Computed properties of Cs2KMoBrCl5 (I4mm)

This crystal was derived from Cs2KMoF6 (Fm-3m) by replacing F by Br, then replacing 83.3% of the Br by Cl in an ordered pattern.

We optimised the atoms and lattice with plane-wave HSE06 in VASP, keeping the symmetry. For comparison we relaxed it with r2SCAN (VASP) and the machine-learned potential MACE-MPA-0+D3(BJ).

Computing times, on virtual CPUs of a shared Intel Xeon server
Method | k-points | One run
HSE06 (VASP) | 2×2×2 | not given
r2SCAN (VASP) | 4×4×4 | not given
revTPSS (VASP) | 4×4×4 | not given
DD-r2SCANH (VASP) | 2×2×2 | not given
MACE-MPA-0+D3(BJ) | n/a | under 1 s on 1 CPU
PBEsol+DMFT (w2dynamics) | 6×6×6 | 18 min on 8 CPUs
One run is the wall time to compute the 10-atom cell from scratch, at fixed geometry with those k-points, plus any analysis of its bands, orbitals and charges, which differs between methods. One run of DD-r2SCANH (VASP) leaves out the run for its permittivity. Semilocal runs correct the energies, forces and stresses of HSE06 (VASP) for a coarse k-mesh, and a single run's time leaves them out. DMFT's k-points and times are for primitive cells, which can have fewer atoms, and one run covers its bands and all the iterations of its loop.

The formation energy's elemental references include the Br2 molecule. The HSE06 k-mesh is coarse, which can put its gap about 0.05 eV off. The spins were started parallel, and another order may lie lower.

The crystal is tetragonal, I4mm (No. 107), with a = 7.723 Å, c = 11.211 Å. Its sites are Cl 8c (0.276, 0.276, 0.0050), 2a (0, 0, 0.7235); Br 2a (0, 0, 0.2727); K 2a (0, 0, 0.9907); Mo 2a (0, 0, 0.5051); Cs 4b (0, 1/2, 0.2441). K has 1 Br at 3.16 and 5 Cl at 3.00 to 3.02 Å; Mo has 1 Br at 2.60 and 5 Cl at 2.45 Å.

Band gap (eV): HSE06 gives 3.58, r2SCAN gives 2.43
Formation energy (eV/atom): HSE06 gives −1.730, r2SCAN gives −1.864, MACE-MPA-0+D3(BJ) gives −1.757
Spin moment per atom (μB): HSE06 gives 0.30, r2SCAN gives 0.30
Volume per atom (Å³): HSE06 gives 33.43, r2SCAN gives 32.63, MACE-MPA-0+D3(BJ) gives 32.63

In HSE06 the valence edge is mainly Mo d and Cl p; the conduction edge is mainly Mo d. The hybrid DD-r2SCANH in the program VASP disagrees on the band gap, giving 5.73 eV. RevTPSS in the program VASP disagrees on the band gap, giving 0.59 eV. Dynamical mean-field theory (PBEsol+DMFT in w2dynamics; U = 3.7 eV and J = 0.53 eV on Mo d; a static U of 3 eV on Br p and 4 eV on Cl p) describes the paramagnet at 600 K. Such results depend on U and J, and a gap is typically 0.6 eV off. The paramagnet is an insulator, whose states are 75% Mo d just below the gap and 89% just above. It has a gap of about 1.9 eV and unscreened d moments of up to 2.8 μB.

At 0 K, MACE-MPA-0+D3(BJ) finds a vibration that is very soft or unstable.